Relaxed structures: W3Mo5

In W3Mo5, every W atom was replaced by Ti, Nb or Ta. Each began in the structure of W3Mo5, and the atoms and the lattice relaxed within its symmetry.

W3Mo5 (Fmmm), relaxed in r2SCAN (our DFT code):
{"group": "Fmmm", "cell": {"a": 6.315, "b": 8.932, "c": 8.934}, "sites": [["Mo", "4a", 0, 0, 0], ["Mo", "8c", 0, 0.25, 0.25], ["Mo", "8e", 0.25, 0.25, 0], ["W", "4b", 0, 0, 0.5], ["W", "8d", 0.25, 0, 0.25]]}

W3Mo5 (Fmmm), relaxed in PBEsol (our DFT code):
{"group": "Fmmm", "cell": {"a": 6.277, "b": 8.876, "c": 8.883}, "sites": [["Mo", "4a", 0, 0, 0], ["Mo", "8c", 0, 0.25, 0.25], ["Mo", "8e", 0.25, 0.25, 0], ["W", "4b", 0, 0, 0.5], ["W", "8d", 0.25, 0, 0.25]]}

W3Mo5 (Fmmm), relaxed in BEEF-vdW (VASP):
{"group": "Fmmm", "cell": {"a": 6.349, "b": 8.979, "c": 8.985}, "sites": [["Mo", "4a", 0, 0, 0], ["Mo", "8c", 0, 0.25, 0.25], ["Mo", "8e", 0.25, 0.25, 0], ["W", "4b", 0, 0, 0.5], ["W", "8d", 0.25, 0, 0.25]]}

W3Mo5 (Fmmm), relaxed in WC (GPAW):
{"group": "Fmmm", "cell": {"a": 6.287, "b": 8.891, "c": 8.897}, "sites": [["Mo", "4a", 0, 0, 0], ["Mo", "8c", 0, 0.25, 0.25], ["Mo", "8e", 0.25, 0.25, 0], ["W", "4b", 0, 0, 0.5], ["W", "8d", 0.25, 0, 0.25]]}

W3Mo5 (Fmmm), relaxed in r2SCAN+SOC (our DFT code):
{"group": "Fmmm", "cell": {"a": 6.314, "b": 8.933, "c": 8.937}, "sites": [["Mo", "4a", 0, 0, 0], ["Mo", "8c", 0, 0.25, 0.25], ["Mo", "8e", 0.25, 0.25, 0], ["W", "4b", 0, 0, 0.5], ["W", "8d", 0.25, 0, 0.25]]}

W3Mo5 (Fmmm), relaxed in HSEsol (our DFT code):
{"group": "Fmmm", "cell": {"a": 6.254, "b": 8.845, "c": 8.852}, "sites": [["Mo", "4a", 0, 0, 0], ["Mo", "8c", 0, 0.25, 0.25], ["Mo", "8e", 0.25, 0.25, 0], ["W", "4b", 0, 0, 0.5], ["W", "8d", 0.25, 0, 0.25]]}

W3Mo5 (Fmmm), relaxed in HSE06 (our DFT code):
{"group": "Fmmm", "cell": {"a": 6.291, "b": 8.895, "c": 8.904}, "sites": [["Mo", "4a", 0, 0, 0], ["Mo", "8c", 0, 0.25, 0.25], ["Mo", "8e", 0.25, 0.25, 0], ["W", "4b", 0, 0, 0.5], ["W", "8d", 0.25, 0, 0.25]]}

Ti3Mo5 (Fmmm), relaxed in PBEsol (our DFT code):
{"group": "Fmmm", "cell": {"a": 6.243, "b": 8.654, "c": 9.073}, "sites": [["Mo", "4a", 0, 0, 0], ["Mo", "8c", 0, 0.25, 0.25], ["Mo", "8e", 0.25, 0.25, 0], ["Ti", "4b", 0, 0, 0.5], ["Ti", "8d", 0.25, 0, 0.25]]}

Ti3Mo5 (Fmmm), relaxed in r2SCAN+SOC (our DFT code):
{"group": "Fmmm", "cell": {"a": 6.304, "b": 8.696, "c": 9.167}, "sites": [["Mo", "4a", 0, 0, 0], ["Mo", "8c", 0, 0.25, 0.25], ["Mo", "8e", 0.25, 0.25, 0], ["Ti", "4b", 0, 0, 0.5], ["Ti", "8d", 0.25, 0, 0.25]]}

Ti3Mo5 (Fmmm), relaxed in HSEsol (our DFT code):
{"group": "Fmmm", "cell": {"a": 6.227, "b": 8.572, "c": 9.107}, "sites": [["Mo", "4a", 0, 0, 0], ["Mo", "8c", 0, 0.25, 0.25], ["Mo", "8e", 0.25, 0.25, 0], ["Ti", "4b", 0, 0, 0.5], ["Ti", "8d", 0.25, 0, 0.25]]}

Ti3Mo5 (Fmmm), relaxed in HSE06 (our DFT code):
{"group": "Fmmm", "cell": {"a": 6.281, "b": 8.627, "c": 9.17}, "sites": [["Mo", "4a", 0, 0, 0], ["Mo", "8c", 0, 0.25, 0.25], ["Mo", "8e", 0.25, 0.25, 0], ["Ti", "4b", 0, 0, 0.5], ["Ti", "8d", 0.25, 0, 0.25]]}

Nb3Mo5 (Fmmm), relaxed in PBEsol (our DFT code):
{"group": "Fmmm", "cell": {"a": 6.354, "b": 8.957, "c": 9.003}, "sites": [["Mo", "4a", 0, 0, 0], ["Mo", "8c", 0, 0.25, 0.25], ["Mo", "8e", 0.25, 0.25, 0], ["Nb", "4b", 0, 0, 0.5], ["Nb", "8d", 0.25, 0, 0.25]]}

Nb3Mo5 (Fmmm), relaxed in r2SCAN+SOC (our DFT code):
{"group": "Fmmm", "cell": {"a": 6.402, "b": 9.008, "c": 9.092}, "sites": [["Mo", "4a", 0, 0, 0], ["Mo", "8c", 0, 0.25, 0.25], ["Mo", "8e", 0.25, 0.25, 0], ["Nb", "4b", 0, 0, 0.5], ["Nb", "8d", 0.25, 0, 0.25]]}

Nb3Mo5 (Fmmm), relaxed in HSEsol (our DFT code):
{"group": "Fmmm", "cell": {"a": 6.327, "b": 8.91, "c": 8.984}, "sites": [["Mo", "4a", 0, 0, 0], ["Mo", "8c", 0, 0.25, 0.25], ["Mo", "8e", 0.25, 0.25, 0], ["Nb", "4b", 0, 0, 0.5], ["Nb", "8d", 0.25, 0, 0.25]]}

Nb3Mo5 (Fmmm), relaxed in HSE06 (our DFT code):
{"group": "Fmmm", "cell": {"a": 6.367, "b": 8.961, "c": 9.045}, "sites": [["Mo", "4a", 0, 0, 0], ["Mo", "8c", 0, 0.25, 0.25], ["Mo", "8e", 0.25, 0.25, 0], ["Nb", "4b", 0, 0, 0.5], ["Nb", "8d", 0.25, 0, 0.25]]}

Ta3Mo5 (Fmmm), relaxed in PBEsol (our DFT code):
{"group": "Fmmm", "cell": {"a": 6.362, "b": 8.912, "c": 9.07}, "sites": [["Mo", "4a", 0, 0, 0], ["Mo", "8c", 0, 0.25, 0.25], ["Mo", "8e", 0.25, 0.25, 0], ["Ta", "4b", 0, 0, 0.5], ["Ta", "8d", 0.25, 0, 0.25]]}

Ta3Mo5 (Fmmm), relaxed in BEEF-vdW (VASP):
{"group": "Fmmm", "cell": {"a": 6.443, "b": 9.015, "c": 9.19}, "sites": [["Mo", "4a", 0, 0, 0], ["Mo", "8c", 0, 0.25, 0.25], ["Mo", "8e", 0.25, 0.25, 0], ["Ta", "4b", 0, 0, 0.5], ["Ta", "8d", 0.25, 0, 0.25]]}

Ta3Mo5 (Fmmm), relaxed in WC (GPAW):
{"group": "Fmmm", "cell": {"a": 6.374, "b": 8.93, "c": 9.085}, "sites": [["Mo", "4a", 0, 0, 0], ["Mo", "8c", 0, 0.25, 0.25], ["Mo", "8e", 0.25, 0.25, 0], ["Ta", "4b", 0, 0, 0.5], ["Ta", "8d", 0.25, 0, 0.25]]}

Ta3Mo5 (Fmmm), relaxed in r2SCAN+SOC (our DFT code):
{"group": "Fmmm", "cell": {"a": 6.402, "b": 8.954, "c": 9.146}, "sites": [["Mo", "4a", 0, 0, 0], ["Mo", "8c", 0, 0.25, 0.25], ["Mo", "8e", 0.25, 0.25, 0], ["Ta", "4b", 0, 0, 0.5], ["Ta", "8d", 0.25, 0, 0.25]]}

Ta3Mo5 (Fmmm), relaxed in HSEsol (our DFT code):
{"group": "Fmmm", "cell": {"a": 6.338, "b": 8.853, "c": 9.072}, "sites": [["Mo", "4a", 0, 0, 0], ["Mo", "8c", 0, 0.25, 0.25], ["Mo", "8e", 0.25, 0.25, 0], ["Ta", "4b", 0, 0, 0.5], ["Ta", "8d", 0.25, 0, 0.25]]}

Ta3Mo5 (Fmmm), relaxed in HSE06 (our DFT code):
{"group": "Fmmm", "cell": {"a": 6.379, "b": 8.892, "c": 9.153}, "sites": [["Mo", "4a", 0, 0, 0], ["Mo", "8c", 0, 0.25, 0.25], ["Mo", "8e", 0.25, 0.25, 0], ["Ta", "4b", 0, 0, 0.5], ["Ta", "8d", 0.25, 0, 0.25]]}

Ta3Mo5 (Fmmm), held on the lattice of W3Mo5, relaxed in r2SCAN (our DFT code):
{"group": "Fmmm", "cell": {"a": 6.315, "b": 8.932, "c": 8.934}, "sites": [["Mo", "4a", 0, 0, 0], ["Mo", "8c", 0, 0.25, 0.25], ["Mo", "8e", 0.25, 0.25, 0], ["Ta", "4b", 0, 0, 0.5], ["Ta", "8d", 0.25, 0, 0.25]]}

Ta3Mo5 (Fmmm), held on the lattice of W3Mo5, relaxed in PBEsol (our DFT code):
{"group": "Fmmm", "cell": {"a": 6.277, "b": 8.876, "c": 8.883}, "sites": [["Mo", "4a", 0, 0, 0], ["Mo", "8c", 0, 0.25, 0.25], ["Mo", "8e", 0.25, 0.25, 0], ["Ta", "4b", 0, 0, 0.5], ["Ta", "8d", 0.25, 0, 0.25]]}

Ta3Mo5 (Fmmm), held on the lattice of W3Mo5, relaxed in r2SCAN+SOC (our DFT code):
{"group": "Fmmm", "cell": {"a": 6.314, "b": 8.933, "c": 8.937}, "sites": [["Mo", "4a", 0, 0, 0], ["Mo", "8c", 0, 0.25, 0.25], ["Mo", "8e", 0.25, 0.25, 0], ["Ta", "4b", 0, 0, 0.5], ["Ta", "8d", 0.25, 0, 0.25]]}

Ta3Mo5 (Fmmm), held on the lattice of W3Mo5, relaxed in HSEsol (our DFT code):
{"group": "Fmmm", "cell": {"a": 6.254, "b": 8.845, "c": 8.852}, "sites": [["Mo", "4a", 0, 0, 0], ["Mo", "8c", 0, 0.25, 0.25], ["Mo", "8e", 0.25, 0.25, 0], ["Ta", "4b", 0, 0, 0.5], ["Ta", "8d", 0.25, 0, 0.25]]}

Ta3Mo5 (Fmmm), held on the lattice of W3Mo5, relaxed in HSE06 (our DFT code):
{"group": "Fmmm", "cell": {"a": 6.291, "b": 8.895, "c": 8.904}, "sites": [["Mo", "4a", 0, 0, 0], ["Mo", "8c", 0, 0.25, 0.25], ["Mo", "8e", 0.25, 0.25, 0], ["Ta", "4b", 0, 0, 0.5], ["Ta", "8d", 0.25, 0, 0.25]]}
